Relaxed structures: ZnGeN2

Films of ZnGeN2 with (10-10) faces were cut to different thicknesses. Each has the bulk's composition, and bare surfaces. Indices refer to the conventional cell of the ordered crystal (R-3m). The in-plane lattice was held at the bulk's, and all atoms relaxed.

The (10-10) surface of ZnGeN2 (R-3m), 4.3 Å film, relaxed in r2SCAN (VASP):
20
Lattice="15.0921 0 0 0 2.9574 0 0 0 16.4133" pbc="T T F"
Ge 13.757 1.479 5.751
N 3.223 1.479 6.344
Ge 2.079 0 6.382
N 0.639 1.479 6.429
N 13.014 0 6.692
Zn 11.02 0 6.978
Zn 5.091 1.479 6.993
N 6.64 0 7.203
N 9.798 1.479 7.394
Zn 0 1.479 8.207
Ge 7.546 1.479 8.207
N 5.294 1.479 9.02
N 8.452 0 9.21
Zn 4.073 0 9.435
Zn 10.001 1.479 9.42
N 2.078 0 9.721
Ge 13.013 0 10.032
N 14.454 1.479 9.984
N 11.869 1.479 10.069
Ge 1.335 1.479 10.662

The (10-10) surface of ZnGeN2 (R-3m), 4.3 Å film, relaxed in PBEsol (VASP):
20
Lattice="15.0745 0 0 0 2.9567 0 0 0 16.4133" pbc="T T F"
Ge 13.679 1.478 5.796
Ge 2.062 0 6.429
N 0.62 1.478 6.439
N 3.209 1.478 6.366
N 12.928 0 6.751
Zn 10.946 0 7.023
Zn 5.073 1.478 6.972
N 6.618 0 7.192
N 9.703 1.478 7.424
Zn 0 1.478 8.207
Ge 7.537 1.478 8.207
N 5.371 1.478 8.989
N 8.457 0 9.221
Zn 4.129 0 9.391
Zn 10.001 1.478 9.442
N 2.146 0 9.662
Ge 13.012 0 9.984
N 11.866 1.478 10.047
N 14.454 1.478 9.974
Ge 1.395 1.478 10.618

The (10-10) surface of ZnGeN2 (R-3m), 5.1 Å film, relaxed in r2SCAN (VASP):
24
Lattice="15.0921 0 0 0 2.9574 0 0 0 17.2666" pbc="T T F"
Ge 11.978 1.479 5.145
N 13.101 0 5.972
Zn 14.571 1.479 6.345
N 1.339 1.479 6.557
N 11.065 1.479 6.897
Zn 9.682 0 7.266
Ge 2.178 0 7.406
N 8.516 1.479 7.716
Ge 12.406 0 7.854
N 3.475 1.479 7.96
Zn 5.35 1.479 8.111
N 13.668 1.479 8.308
N 6.454 0 8.959
Zn 14.773 0 9.156
N 1.556 0 9.307
Ge 7.717 1.479 9.413
N 11.606 0 9.551
Ge 2.852 1.479 9.86
Zn 10.441 1.479 10
N 9.058 0 10.37
N 3.692 0 10.709
Zn 5.552 0 10.921
N 7.022 1.479 11.294
Ge 8.145 0 12.122

The (10-10) surface of ZnGeN2 (R-3m), 5.1 Å film, relaxed in PBEsol (VASP):
24
Lattice="15.0745 0 0 0 2.9567 0 0 0 17.2666" pbc="T T F"
Ge 11.965 1.478 5.148
N 13.085 0 6.001
Zn 14.548 1.478 6.371
N 1.33 1.478 6.554
N 11.038 1.478 6.891
Zn 9.681 0 7.27
Ge 2.168 0 7.406
N 8.521 1.478 7.702
Ge 12.393 0 7.877
N 3.467 1.478 7.954
Zn 5.334 1.478 8.107
N 13.655 1.478 8.333
N 6.444 0 8.934
Zn 14.766 0 9.159
N 1.558 0 9.313
Ge 7.706 1.478 9.39
N 11.579 0 9.565
Ge 2.856 1.478 9.861
Zn 10.419 1.478 9.996
N 9.061 0 10.375
N 3.694 0 10.713
Zn 5.551 0 10.895
N 7.014 1.478 11.266
Ge 8.134 0 12.119
